Hexagonal Sr3CaV2O9 from first principles

The starting structure is that of Ba3CaRu2O9 (P-62c), with Ru replaced by V, and Ba replaced by Sr.

Method
VASP relaxed the atoms and the lattice in PBE+U, with PBE PAW potentials (O, Ca_pv, V_pv, Sr_sv), a 520 eV cutoff, Gaussian smearing of 0.05 eV, U = 3.25 eV on V d and 5×5×2 k-points along the computed cell's own vectors. r2SCAN was run once at that geometry, with no U, from the same starting spins. The spins are collinear and spin–orbit coupling is left out, so no moment has an orbital part. An atom's moment is the part within a sphere round it, so the atoms' moments needn't add up to the cell's.

Computing times, on virtual CPUs of a shared Intel Xeon server
Method | k-points | Work | Runs | Total CPU time
PBE+U (VASP) | 5×5×2 | 1 cell of 30 atoms, relaxed | 4 | 3.4 h
r2SCAN (VASP) | 5×5×2 | 1 cell of 30 atoms, fixed geometry | 1 | 91 min
A total includes any relaxation, mostly from another method's geometry, and further runs for band edges, spin states, other properties or references, whose cells and meshes can differ.

The PBE+U formation energy is against the pure elements, each relaxed by the same method but with no U on V. It includes the fitted corrections of Wang et al. (2021) that the Materials Project uses: −0.687 eV for each O and −1.700 eV for each V. In a test on known compounds, such values lay typically 0.05 eV per atom from measured enthalpies, and over 0.18 in one case of ten. It doesn't show whether the crystal is stable against other compounds.

Results
Net spin moment of the 30-atom cell: PBE+U gives 0.00 μB, r2SCAN gives 0.00 μB
Formation energy: PBE+U gives −2.989 eV/atom
Volume: PBE+U gives 14.00 Å³ per atom

In PBE+U the state given has no atom with a moment of 0.1 μB or more, and a gap at the computed k-points. Its spins started with sizes of 3 μB on V. The crystal was first relaxed from a start with parallel spins, and two other patterns of signs were then tried at that geometry. Both ended with much the same moments as the first. An order that wasn't tried may lie lower. The relaxation kept the symmetry of the atoms and their starting spins. Any distortions of under 0.02 Å were then averaged out.

Structure
The crystal is hexagonal, P-62c (No. 190), with a = 5.710 Å, c = 14.875 Å. These and the sites are of the conventional cell, and the computed one has 30 atoms.

Element | Site | Position | Spin moment in PBE+U (μB) | Spin moment in r2SCAN (μB)
O | 6h | 0.5650, 0.0335, 1/4 | 0.00 | 0.00
O | 12i | 0.3518, 0.1189, 0.0994 | 0.00 | 0.00
Ca | 2a | 0, 0, 0 | 0.00 | 0.00
V | 4f | 2/3, 1/3, 0.1545 | 0.00 | 0.00
Sr | 2b | 0, 0, 1/4 | 0.00 | 0.00
Sr | 4f | 1/3, 2/3, 0.1282 | 0.00 | 0.00